WSn2S6 (P-3m1)

This crystal was derived from VSn2S6 (P-3m1; itself made from SnS2 by substitution) by replacing V by Ta, then replacing Ta by W.

How was it computed?
We optimised the atoms and lattice with plane-wave rev-vdW-DF2 in VASP, keeping the symmetry.

Computing times, on virtual CPUs of a shared server
Method | k-points | One run
rev-vdW-DF2 (VASP) | 11×11×2 | not given
r2SCAN (GPAW) | 11×11×2 | 4.8 min on 8 CPUs
One run is the wall time to compute the 9-atom cell from scratch, at fixed geometry with those k-points, plus any analysis of its bands, orbitals and charges, which differs between methods.

A machine-learned potential finds that this structure, once disturbed, distorts and gains at least 55 meV per atom. The density of states is a broadened average over interpolated bands, and can be 20% or more from the value at the Fermi level itself. The formation energy's elemental references include the S8 molecule.

Where are the atoms?
The crystal is trigonal (P-3m1). Its primitive cell in fractional coordinates:
a, b, c = 3.545, 3.545, 17.529 Å; α, β, γ = 90°, 90°, 120°
S 0.3333 0.6667 0.76
S 0.6667 0.3333 0.9203
S 0.3333 0.6667 0.0797
S 0.6667 0.3333 0.24
S 0.3333 0.6667 0.4148
S 0.6667 0.3333 0.5852
W 0 0 0
Sn 0 0 0.6726
Sn 0 0 0.3274

What does the calculation predict?
Formation energy (eV/atom): rev-vdW-DF2 gives −0.485
Volume per atom (Å³): rev-vdW-DF2 gives 21.20
Density of states at E_F (states/eV per atom): rev-vdW-DF2 gives 0.18

It has no band gap in rev-vdW-DF2, and the states at the Fermi level are mainly W d and S p.